Relaxed structures: WMoSSe3

One point defect at a time was put into WMoSSe3: W-on-Mo antisite; W vacancy; S-on-W antisite. The perfect cell has 24 atoms. Its lattice was held, and the atoms relaxed.

WMoSSe3 (P21/m), relaxed in rVV10:
{"group": "P2_1/m", "cell": {"a": 5.746, "b": 3.321, "c": 13.037, "beta": 90.56}, "sites": [["Mo", "2e", 0.0728, 0.75, 0.7461], ["S", "2e", 0.0917, 0.75, 0.3719], ["Se", "2e", 0.0858, 0.75, 0.1215], ["Se", "2e", 0.4069, 0.75, 0.6152], ["Se", "2e", 0.4136, 0.75, 0.8752], ["W", "2e", 0.4175, 0.75, 0.2546]]}

A neutral W-on-Mo antisite in WMoSSe3 (P21/m), 24-atom cell, relaxed in r2SCAN+D3(BJ):
24
Lattice="-5.6552 3.2678 -0.0209 5.6552 3.2678 0.0209 -0.049 -3.2678 -12.9323" pbc="T T T"
Se -0.527 -2.451 -11.346
Se -3.356 -0.817 -11.317
Se 2.299 -0.817 -11.296
Se -0.527 0.817 -11.346
Mo 0.383 -0.817 -9.651
W -2.393 0.817 -9.652
Mo 0.383 2.451 -9.651
W 3.262 0.817 -9.631
S -0.541 0.817 -8.137
S -0.541 4.085 -8.137
Se -3.373 2.451 -7.991
Se 2.282 2.451 -7.97
Se -2.332 0.817 -4.963
Se 3.325 0.817 -4.945
S 0.49 -0.813 -4.797
S 0.49 2.447 -4.797
W -0.43 0.817 -3.285
W 2.348 2.444 -3.279
W -3.308 2.458 -3.3
Mo -0.438 4.085 -3.281
Se 0.478 2.45 -1.585
Se -2.348 4.085 -1.631
Se 3.308 4.085 -1.616
Se 0.478 5.719 -1.585

A neutral W-on-Mo antisite in WMoSSe3 (P21/m), 24-atom cell, relaxed in rVV10:
24
Lattice="-5.7459 3.3205 -0.0276 5.7459 3.3205 0.0276 -0.0646 -3.3205 -13.0368" pbc="T T T"
Se -0.549 -2.49 -11.456
Se -0.549 0.83 -11.456
Se -3.425 -0.83 -11.427
Se 2.321 -0.83 -11.4
Mo 0.371 -0.83 -9.725
W -2.446 0.83 -9.73
W 3.3 0.83 -9.702
Mo 0.371 2.49 -9.725
S -0.567 0.83 -8.192
S -0.567 4.151 -8.192
Se -3.447 2.491 -8.038
Se 2.299 2.49 -8.01
Se -2.365 0.83 -5.028
Se 3.384 0.83 -5.003
S 0.501 -0.826 -4.846
S 0.501 2.487 -4.846
W -0.434 0.83 -3.316
W -3.36 2.498 -3.333
W 2.386 2.483 -3.306
Mo -0.442 4.151 -3.31
Se 0.485 2.49 -1.58
Se -2.384 4.151 -1.631
Se 3.361 4.151 -1.61
Se 0.485 5.811 -1.58

A neutral W vacancy in WMoSSe3 (P21/m), 24-atom cell, relaxed in r2SCAN+D3(BJ):
23
Lattice="-5.6552 3.2678 -0.0209 5.6552 3.2678 0.0209 -0.049 -3.2678 -12.9323" pbc="T T T"
Se -0.574 -2.439 -11.36
Se -0.574 0.805 -11.36
Se -3.397 -0.817 -11.337
Se 2.262 -0.817 -11.316
Mo 0.348 -0.817 -9.662
W -2.436 0.817 -9.667
Mo 0.336 2.451 -9.68
W 3.219 0.817 -9.646
S -0.579 0.82 -8.16
S -0.579 4.082 -8.16
Se -3.407 2.451 -7.997
Se 2.225 2.451 -7.999
Se -2.095 0.461 -5.072
Se 3.561 1.173 -5.051
S 0.513 2.451 -4.719
S -4.766 2.451 -4.472
Mo -0.355 0.717 -3.259
Mo -0.355 4.185 -3.259
W 2.371 2.451 -3.209
Se -2.458 3.947 -1.815
Se 3.197 4.223 -1.794
Se 0.447 2.451 -1.572
Se 0.161 5.719 -1.338

A neutral W vacancy in WMoSSe3 (P21/m), 24-atom cell, relaxed in rVV10:
23
Lattice="-5.7459 3.3205 -0.0276 5.7459 3.3205 0.0276 -0.0646 -3.3205 -13.0368" pbc="T T T"
Se -0.595 -2.477 -11.462
Se -0.595 0.817 -11.462
Se -3.465 -0.83 -11.44
Se 2.283 -0.83 -11.413
Mo 0.337 -0.83 -9.727
W -2.489 0.83 -9.736
W 3.257 0.83 -9.709
Mo 0.325 2.49 -9.747
S -0.605 0.834 -8.206
S -0.605 4.147 -8.206
Se -3.481 2.49 -8.033
Se 2.242 2.49 -8.031
Se -2.139 0.534 -5.126
Se 3.607 1.127 -5.098
S 0.537 2.49 -4.793
S -4.841 2.49 -4.531
Mo -0.362 0.734 -3.318
W 2.417 2.49 -3.252
Mo -0.362 4.247 -3.318
Se -2.485 4.022 -1.811
Se 3.261 4.279 -1.783
Se 0.457 2.49 -1.592
Se 0.142 5.811 -1.342

A neutral S-on-W antisite in WMoSSe3 (P21/m), 24-atom cell, relaxed in r2SCAN+D3(BJ):
24
Lattice="-5.6552 3.2678 -0.0209 5.6552 3.2678 0.0209 -0.049 -3.2678 -12.9323" pbc="T T T"
Se -0.478 -2.435 -11.3
Se -3.312 -0.817 -11.286
Se 2.348 -0.817 -11.263
Se -0.478 0.801 -11.3
Mo 0.437 -0.817 -9.601
W -2.347 0.813 -9.616
W 3.308 0.821 -9.595
Mo 0.43 2.451 -9.618
S -0.495 0.822 -8.102
S -0.495 4.08 -8.102
Se -3.314 2.451 -7.954
Se 2.326 2.451 -7.931
S 0.291 -0.817 -5.163
Se -2.222 0.785 -4.981
Se 3.433 0.849 -4.96
S 0.57 2.451 -4.724
S -4.074 2.451 -3.571
Mo -0.35 0.624 -3.301
W 2.481 2.451 -3.29
Mo -0.35 4.278 -3.301
Se 0.559 2.451 -1.669
Se -2.275 4.032 -1.68
Se 3.38 4.138 -1.659
Se 0.042 5.719 -1.218

A neutral S-on-W antisite in WMoSSe3 (P21/m), 24-atom cell, relaxed in rVV10:
24
Lattice="-5.7459 3.3205 -0.0276 5.7459 3.3205 0.0276 -0.0646 -3.3205 -13.0368" pbc="T T T"
Se -0.493 -2.472 -11.408
Se -3.375 -0.83 -11.397
Se 2.376 -0.83 -11.366
Se -0.493 0.812 -11.408
Mo 0.432 -0.83 -9.674
W -2.394 0.826 -9.694
W 3.352 0.834 -9.666
Mo 0.425 2.49 -9.694
S -0.515 0.836 -8.158
S -0.515 4.145 -8.158
Se -3.379 2.49 -8.001
Se 2.348 2.49 -7.972
S 0.285 -0.83 -5.224
Se -2.256 0.799 -5.046
Se 3.49 0.861 -5.018
S 0.575 2.49 -4.77
S -4.148 2.49 -3.603
Mo -0.359 0.63 -3.33
W 2.515 2.49 -3.319
Mo -0.359 4.351 -3.33
Se 0.561 2.49 -1.665
Se -2.323 4.092 -1.683
Se 3.423 4.209 -1.656
Se 0.051 5.811 -1.203
